Relaxed structures: LuNbO4

Biaxial strain was applied to LuNbO4 in the (001) plane. Positive strain is tensile. The atoms and the rest of the lattice relaxed, so that the only stress is the imposed one.

LuNbO4 (C2/c), relaxed in PBEsol0+SOC:
{"group": "C2/c", "cell": {"a": 6.901, "b": 10.724, "c": 4.996, "beta": 131.52}, "sites": [["Lu", "4e", 0, 0.1294, 0.25], ["Nb", "4e", 0, 0.3939, 0.75], ["O", "8f", 0.1617, 0.2884, 0.6613], ["O", "8f", 0.2471, 0.4686, 0.2117]]}

LuNbO4 (C2/c), -1% biaxial strain in the (001) plane, relaxed in HSE06:
{"group": "C2/c", "cell": {"a": 6.917, "b": 10.753, "c": 5.035, "beta": 131.13}, "sites": [["Lu", "4e", 0, 0.1291, 0.75], ["Nb", "4e", 0, 0.3946, 0.25], ["O", "8f", 0.1597, 0.2889, 0.1594], ["O", "8f", 0.2472, 0.4678, 0.7096]]}

LuNbO4 (C2/c), -1% biaxial strain in the (001) plane, relaxed in PBEsol:
{"group": "C2/c", "cell": {"a": 6.871, "b": 10.671, "c": 5.024, "beta": 131.08}, "sites": [["Lu", "4e", 0, 0.1293, 0.25], ["Nb", "4e", 0, 0.395, 0.75], ["O", "8f", 0.1609, 0.2867, 0.6591], ["O", "8f", 0.2485, 0.4687, 0.2144]]}

LuNbO4 (C2/c), -1% biaxial strain in the (001) plane, relaxed in r2SCAN:
{"group": "C2/c", "cell": {"a": 6.94, "b": 10.726, "c": 5.047, "beta": 131.46}, "sites": [["Lu", "4e", 0, 0.1286, 0.75], ["Nb", "4e", 0, 0.3928, 0.25], ["O", "8f", 0.1629, 0.2873, 0.1612], ["O", "8f", 0.2489, 0.468, 0.7105]]}

LuNbO4 (C2/c), -1% biaxial strain in the (001) plane, relaxed in PBEsol0+SOC:
{"group": "C2/c", "cell": {"a": 6.833, "b": 10.615, "c": 4.994, "beta": 130.91}, "sites": [["Lu", "4e", 0, 0.1296, 0.25], ["Nb", "4e", 0, 0.3956, 0.75], ["O", "8f", 0.1601, 0.2873, 0.6599], ["O", "8f", 0.2462, 0.4688, 0.2137]]}

LuNbO4 (C2/c), +1% biaxial strain in the (001) plane, relaxed in HSE06:
{"group": "C2/c", "cell": {"a": 7.057, "b": 10.97, "c": 5.05, "beta": 132.47}, "sites": [["Lu", "4e", 0, 0.1281, 0.75], ["Nb", "4e", 0, 0.3898, 0.25], ["O", "8f", 0.1635, 0.2905, 0.1622], ["O", "8f", 0.25, 0.4667, 0.7031]]}

LuNbO4 (C2/c), +1% biaxial strain in the (001) plane, relaxed in PBEsol:
{"group": "C2/c", "cell": {"a": 7.01, "b": 10.886, "c": 5.031, "beta": 132.37}, "sites": [["Lu", "4e", 0, 0.1286, 0.75], ["Nb", "4e", 0, 0.3906, 0.25], ["O", "8f", 0.1652, 0.2886, 0.1627], ["O", "8f", 0.2494, 0.0319, 0.291]]}

LuNbO4 (C2/c), +1% biaxial strain in the (001) plane, relaxed in r2SCAN:
{"group": "C2/c", "cell": {"a": 7.08, "b": 10.942, "c": 5.062, "beta": 132.86}, "sites": [["Lu", "4e", 0, 0.1276, 0.75], ["Nb", "4e", 0, 0.3874, 0.25], ["O", "8f", 0.1676, 0.2887, 0.1649], ["O", "8f", 0.2485, 0.0331, 0.2969]]}

LuNbO4 (C2/c), +1% biaxial strain in the (001) plane, relaxed in PBEsol0+SOC:
{"group": "C2/c", "cell": {"a": 6.971, "b": 10.829, "c": 5.001, "beta": 132.16}, "sites": [["Lu", "4e", 0, 0.129, 0.25], ["Nb", "4e", 0, 0.3918, 0.75], ["O", "8f", 0.1635, 0.2893, 0.6627], ["O", "8f", 0.2482, 0.4682, 0.2089]]}

LuNbO4 (C2/c), +2% biaxial strain in the (001) plane, relaxed in HSE06:
{"group": "C2/c", "cell": {"a": 7.127, "b": 11.078, "c": 5.067, "beta": 133.3}, "sites": [["Lu", "4e", 0, 0.1272, 0.75], ["Nb", "4e", 0, 0.3857, 0.25], ["O", "8f", 0.1668, 0.2905, 0.1644], ["O", "8f", 0.2481, 0.0346, 0.3028]]}

LuNbO4 (C2/c), +2% biaxial strain in the (001) plane, relaxed in PBEsol:
{"group": "C2/c", "cell": {"a": 7.079, "b": 10.994, "c": 5.042, "beta": 133.12}, "sites": [["Lu", "4e", 0, 0.1279, 0.25], ["Nb", "4e", 0, 0.3873, 0.75], ["O", "8f", 0.1681, 0.289, 0.665], ["O", "8f", 0.2478, 0.0328, 0.7958]]}

LuNbO4 (C2/c), +2% biaxial strain in the (001) plane, relaxed in r2SCAN:
{"group": "C2/c", "cell": {"a": 7.15, "b": 11.051, "c": 5.08, "beta": 133.77}, "sites": [["Lu", "4e", 0, 0.1267, 0.75], ["Nb", "4e", 0, 0.3827, 0.25], ["O", "8f", 0.172, 0.2885, 0.1683], ["O", "8f", 0.2466, 0.0346, 0.3036]]}

LuNbO4 (C2/c), +2% biaxial strain in the (001) plane, relaxed in PBEsol0+SOC:
{"group": "C2/c", "cell": {"a": 7.04, "b": 10.937, "c": 5.012, "beta": 132.88}, "sites": [["Lu", "4e", 0, 0.1284, 0.25], ["Nb", "4e", 0, 0.3888, 0.75], ["O", "8f", 0.1659, 0.2899, 0.6645], ["O", "8f", 0.2498, 0.4674, 0.2046]]}

LuNbO4 (C2/c), +2% biaxial strain in the (001) plane, other dimensions held, relaxed in HSE06:
{"group": "C2/c", "cell": {"a": 7.127, "b": 11.078, "c": 5.085, "beta": 132.34}, "sites": [["Lu", "4e", 0, 0.1277, 0.25], ["Nb", "4e", 0, 0.3894, 0.75], ["O", "8f", 0.1619, 0.292, 0.6599], ["O", "8f", 0.2495, 0.0346, 0.8005]]}

LuNbO4 (C2/c), +2% biaxial strain in the (001) plane, other dimensions held, relaxed in PBEsol:
{"group": "C2/c", "cell": {"a": 7.079, "b": 10.994, "c": 5.07, "beta": 132.27}, "sites": [["Lu", "4e", 0, 0.1282, 0.25], ["Nb", "4e", 0, 0.3905, 0.75], ["O", "8f", 0.1632, 0.2903, 0.66], ["O", "8f", 0.2488, 0.0332, 0.7942]]}

LuNbO4 (C2/c), +2% biaxial strain in the (001) plane, other dimensions held, relaxed in r2SCAN:
{"group": "C2/c", "cell": {"a": 7.15, "b": 11.051, "c": 5.098, "beta": 132.68}, "sites": [["Lu", "4e", 0, 0.1274, 0.75], ["Nb", "4e", 0, 0.3874, 0.25], ["O", "8f", 0.1652, 0.2903, 0.1616], ["O", "8f", 0.2479, 0.0344, 0.3001]]}

LuNbO4 (C2/c), +2% biaxial strain in the (001) plane, other dimensions held, relaxed in PBEsol0+SOC:
{"group": "C2/c", "cell": {"a": 7.04, "b": 10.937, "c": 5.04, "beta": 132.1}, "sites": [["Lu", "4e", 0, 0.1287, 0.75], ["Nb", "4e", 0, 0.3917, 0.25], ["O", "8f", 0.1617, 0.291, 0.1604], ["O", "8f", 0.2487, 0.4671, 0.7057]]}
